Relaxed structures: ZnS

Biaxial strain was applied to ZnS in the (10-10) plane. Positive strain is tensile. The atoms and the rest of the lattice relaxed, so that the only stress is the imposed one.

ZnS (P63mc), -1% biaxial strain in the (10-10) plane, relaxed in PBE (VASP):
{"group": "Cmc2_1", "cell": {"a": 3.808, "b": 6.716, "c": 6.244}, "sites": [["S", "4a", 0, 0.3357, 0.6245], ["Zn", "4a", 0, 0.3333, 0.0005]]}

ZnS (P63mc), +2% biaxial strain in the (10-10) plane, other dimensions held, relaxed in PBE (VASP):
{"group": "Cmc2_1", "cell": {"a": 3.923, "b": 6.662, "c": 6.434}, "sites": [["S", "4a", 0, 0.331, 0.6258], ["Zn", "4a", 0, 0.3333, 0.9992]]}
